Computed properties of NbCuRhAl (P4mm)

NbCuRhAl was derived from NbRuRhAl (P4mm; itself made from RuAl by substitution) by replacing Ru by Cu.

How was it computed?
We optimised the atoms and lattice with plane-wave r2SCAN, keeping the symmetry. For comparison we relaxed it with PBEsol.

Computing times, on virtual CPUs of a shared Intel Xeon (Granite Rapids) server
Method | k-points | One run
r2SCAN | 13×13×6 | 98 s on 1 CPU
PBEsol | 13×13×6 | 71 s on 1 CPU
r2SCAN+SOC | 13×13×6 | 7.9 min on 1 CPU
One run is the wall time to compute the 4-atom cell from scratch, at fixed geometry with those k-points, plus any analysis of its bands, orbitals and charges, which differs between methods.

The plasma energy is the unscreened one, from the bands' slopes on the Fermi surface, which was sampled on a fine grid of its own, and not on the k-mesh. It is not the plasmon's energy, which is shifted by transitions between bands. Among metals that have been measured, Drude fits to optical data mostly come within 10% of such values for simple and noble metals. They are up to about 40% lower for transition metals and their compounds, and lower still for strongly correlated ones. The mean over directions is a root mean square. The product ρλ of resistivity and mean free path follows from the Fermi surface alone, which was sampled on a fine grid of its own, and not on the k-mesh. It assumes one mean free path λ for all electrons, and gives neither ρ nor λ by itself. The smaller it is, the less resistivity a thin film's or wire's surfaces add. As a guide to real films it is rough: among metals that have been measured, fits to resistivity against thickness match it for some, and are larger for most, at times tenfold. The mean over directions is a harmonic one, and can be far from the value in any one direction: here the values in the basal plane and along c differ by a factor of up to 2.1.

Where are the atoms?
The crystal is tetragonal (P4mm). Its primitive cell in POSCAR format:
NbCuRhAl
1.0
2.8856 0 0
0 2.8856 0
0 0 6.7999
Al Nb Cu Rh
1 1 1 1
Direct
0 0 0.0002
0 0 0.5001
0.5 0.5 0.7787
0.5 0.5 0.221

What does the calculation predict?
Property | Method and value
Formation energy (eV/atom) | r2SCAN gives −0.485, PBEsol gives −0.453
Volume per atom (Å³) | r2SCAN gives 14.16, PBEsol gives 13.97
Drude plasma energy (mean over directions), in eV | r2SCAN gives 5.03, PBEsol gives 5.04
Resistivity times mean free path, ρλ (mean over directions), in 10⁻¹⁶ Ω m² | r2SCAN gives 10.3, PBEsol gives 9.8

It has no band gap in r2SCAN, and the states at the Fermi level are mainly Nb d and Rh d.

What is known of its stability?
At 0 K, PBEsol finds no imaginary vibration in a supercell of 72 atoms.